Monoclinic PbCd3Se2Te2 from first principles

The starting structure is that of CdSe (F-43m), with 1/4 of the Cd replaced by Pb and 1/2 of the Se replaced by Te in one ordered arrangement.

How was it computed?
PBE: plane-wave DFT (Quantum ESPRESSO), gave the structure
SevenNet-l3i5: machine-learned potential, relaxed for itself

Computing times, on virtual CPUs of a shared server
Method | k-points | One run
PBE (Quantum ESPRESSO) | 3×5×2 | 16 min on 16 CPUs
SevenNet-l3i5 | n/a | under 1 s on 1 CPU
One run is the wall time to compute the 16-atom cell from scratch, at fixed geometry with those k-points, plus any analysis of its bands, orbitals and charges, which differs between methods.

A machine-learned potential finds that this structure, once disturbed, distorts and gains at least 12 meV per atom. Spin-orbit coupling is left out of the properties listed below, though the crystal holds Pb and Te.

Where are the atoms?
The crystal is monoclinic (Pm). Its primitive cell in fractional coordinates:
a, b, c = 7.827, 4.6, 15.785 Å; α, β, γ = 90°, 96.75°, 90°
Se 0.1748 0.5 0.0494
Se 0.1728 0 0.551
Se 0.9581 0 0.8233
Se 0.4705 0.5 0.8331
Cd 0.0127 0 0.9953
Cd 0.4968 0.5 0.0063
Cd 0.7233 0 0.2475
Cd 0.2094 0.5 0.2213
Cd 0.0075 0.5 0.4958
Cd 0.7821 0.5 0.7766
Te 0.6912 0 0.0641
Te 0.3842 0 0.289
Te 0.911 0.5 0.3132
Te 0.7135 0.5 0.593
Pb 0.5067 0 0.4928
Pb 0.2854 0 0.7484

What does the calculation predict?
Property | Method and value
Band gap (eV) | PBE gives 0.97
Formation energy (eV/atom) | PBE gives −0.470, SevenNet-l3i5 gives −0.480
Volume per atom (Å³) | PBE gives 35.28, SevenNet-l3i5 gives 35.64

In PBE the valence edge is mainly Te p and Se p.

What is known of its stability?
At 0 K, SevenNet-l3i5 finds almost no stiffness against one strain.